Relaxed structures: LiInTe2

In LiInTe2, one Li atom in 8 was replaced by Na, Ni or Pb. All runs used one cell of 32 atoms, in which the atoms and the lattice relaxed.

Na substituting for Li in LiInTe2 (I-42d), 1 in 8, relaxed in r2SCAN:
{"group": "I-4", "cell": {"a": 9.286, "c": 25.298}, "sites": [["In", "4e", 0, 0, 0.2476], ["In", "4f", 0, 0.5, 0.501], ["In", "8g", 0.2465, 0.7534, 0.3739], ["Li", "2b", 0, 0, 0.5], ["Li", "2c", 0, 0.5, 0.25], ["Li", "2d", 0, 0.5, 0.75], ["Li", "8g", 0.2437, 0.2481, 0.3734], ["Na", "2a", 0, 0, 0], ["Te", "8g", 0.0004, 0.7467, 0.1868], ["Te", "8g", 0.0008, 0.2489, 0.4383], ["Te", "8g", 0.0022, 0.7516, 0.6894], ["Te", "8g", 0.0035, 0.2605, 0.932]]}

Na substituting for Li in LiInTe2 (I-42d), 1 in 8, relaxed in PBEsol:
{"group": "I-4", "cell": {"a": 9.189, "c": 25.109}, "sites": [["In", "4e", 0, 0, 0.2474], ["In", "4f", 0, 0.5, 0.5013], ["In", "8g", 0.2463, 0.2463, 0.6262], ["Li", "2b", 0, 0, 0.5], ["Li", "2c", 0, 0.5, 0.25], ["Li", "2d", 0, 0.5, 0.75], ["Li", "8g", 0.2417, 0.248, 0.3731], ["Na", "2a", 0, 0, 0], ["Te", "8g", 0.0019, 0.7446, 0.1867], ["Te", "8g", 0.0021, 0.2473, 0.4385], ["Te", "8g", 0.004, 0.7501, 0.6896], ["Te", "8g", 0.0062, 0.26, 0.9311]]}

Ni substituting for Li in LiInTe2 (I-42d), 1 in 8, spin-polarized, relaxed in r2SCAN:
{"group": "I-4", "cell": {"a": 9.08, "c": 25.43}, "sites": [["In", "4e", 0, 0, 0.2526], ["In", "4f", 0, 0.5, 0], ["In", "8g", 0.2451, 0.7548, 0.876], ["Li", "2b", 0, 0, 0.5], ["Li", "2c", 0, 0.5, 0.25], ["Li", "2d", 0, 0.5, 0.75], ["Li", "8g", 0.2473, 0.7513, 0.1238], ["Ni", "2a", 0, 0, 0], ["Te", "8g", 0.0018, 0.2464, 0.4372], ["Te", "8g", 0.0029, 0.7431, 0.6855], ["Te", "8g", 0.0052, 0.2307, 0.9421], ["Te", "8g", 0.0052, 0.7482, 0.1885]]}

Ni substituting for Li in LiInTe2 (I-42d), 1 in 8, spin-polarized, relaxed in PBEsol:
{"group": "I-4", "cell": {"a": 8.969, "c": 25.275}, "sites": [["In", "4e", 0, 0, 0.2527], ["In", "4f", 0, 0.5, 0.5], ["In", "8g", 0.2443, 0.7548, 0.8761], ["Li", "2b", 0, 0, 0.5], ["Li", "2c", 0, 0.5, 0.25], ["Li", "2d", 0, 0.5, 0.75], ["Li", "8g", 0.2471, 0.7514, 0.1237], ["Ni", "2a", 0, 0, 0], ["Te", "8g", 0.0034, 0.2445, 0.4372], ["Te", "8g", 0.005, 0.7409, 0.6854], ["Te", "8g", 0.0071, 0.7465, 0.1885], ["Te", "8g", 0.0076, 0.2277, 0.9425]]}

Pb substituting for Li in LiInTe2 (I-42d), 1 in 8, relaxed in r2SCAN:
{"group": "I-4", "cell": {"a": 9.304, "c": 25.749}, "sites": [["In", "4e", 0, 0, 0.2467], ["In", "4f", 0, 0.5, 0.0041], ["In", "8g", 0.2425, 0.7553, 0.3705], ["Li", "2b", 0, 0, 0.5], ["Li", "2c", 0, 0.5, 0.25], ["Li", "2d", 0, 0.5, 0.75], ["Li", "8g", 0.2389, 0.2467, 0.3724], ["Pb", "2a", 0, 0, 0], ["Te", "8g", 0.0018, 0.2709, 0.9285], ["Te", "8g", 0.002, 0.7603, 0.4363], ["Te", "8g", 0.002, 0.7455, 0.1872], ["Te", "8g", 0.0044, 0.751, 0.6916]]}

Pb substituting for Li in LiInTe2 (I-42d), 1 in 8, relaxed in PBEsol:
{"group": "I-4", "cell": {"a": 9.206, "c": 25.494}, "sites": [["In", "4e", 0, 0, 0.2471], ["In", "4f", 0, 0.5, 0.003], ["In", "8g", 0.2427, 0.7553, 0.3707], ["Li", "2b", 0, 0, 0.5], ["Li", "2c", 0, 0.5, 0.25], ["Li", "2d", 0, 0.5, 0.75], ["Li", "8g", 0.2369, 0.2487, 0.3726], ["Pb", "2a", 0, 0, 0], ["Te", "8g", 0.0006, 0.2416, 0.4374], ["Te", "8g", 0.0042, 0.7443, 0.1873], ["Te", "8g", 0.0063, 0.2705, 0.9283], ["Te", "8g", 0.0085, 0.7497, 0.6908]]}
